Relaxed structures: CuIn2Sn2

Films of CuIn2Sn2 were cut with (010) or (110) faces. Each has the bulk's composition, and bare surfaces. Indices refer to the conventional cell of the ordered crystal (C2/c). The in-plane lattice was held at the bulk's, and all atoms relaxed.

The (010) surface of CuIn2Sn2 (C2/c), 11.5 Å film, relaxed in PBEsol:
20
Lattice="6.2184 0.0003 0 -0.2331 6.3983 0 0 0 21.6594" pbc="T T F"
Sn 4.227 1.979 6.432
Sn 1.758 4.42 6.432
In 1.094 1.169 6.495
In 4.891 5.23 6.495
Cu 3.109 0 7.987
Cu -0.117 3.199 7.998
Sn 5.096 1.116 9.346
Sn 0.89 5.283 9.346
In 1.967 2.096 9.434
In 4.018 4.303 9.434
In 5.076 2.096 12.225
In 0.909 4.303 12.225
Sn 1.986 1.116 12.314
Sn 3.999 5.283 12.314
Cu 0 0 13.672
Cu 2.993 3.199 13.662
In 4.203 1.169 15.164
Sn 1.118 1.979 15.228
Sn 4.867 4.42 15.228
In 1.782 5.23 15.164

The (110) surface of CuIn2Sn2 (C2/c), 11.2 Å film, relaxed in PBEsol:
20
Lattice="6.2184 0.0001 0 -0.1166 6.5786 0 0 0 23.6269" pbc="T T F"
Sn 1.804 5.214 6.789
In 4.769 5.227 7.507
Sn 4.69 1.632 8.031
Cu 0.37 3.378 7.963
In 1.644 1.069 8.416
In 2.383 4.148 9.498
Sn 5.333 3.753 10.334
Cu 3.408 1.895 10.459
In 5.503 0.172 10.602
Sn 2.141 6.337 11.446
Sn 1.435 2.671 12.18
In 4.408 2.257 13.025
Cu 0.284 0.534 13.168
Sn 4.461 5.255 13.293
In 1.193 4.86 14.129
In 2.049 1.36 15.211
Sn 5.221 0.797 15.596
Cu 3.206 5.63 15.664
In 5.025 3.781 16.12
Sn 1.773 3.794 16.838
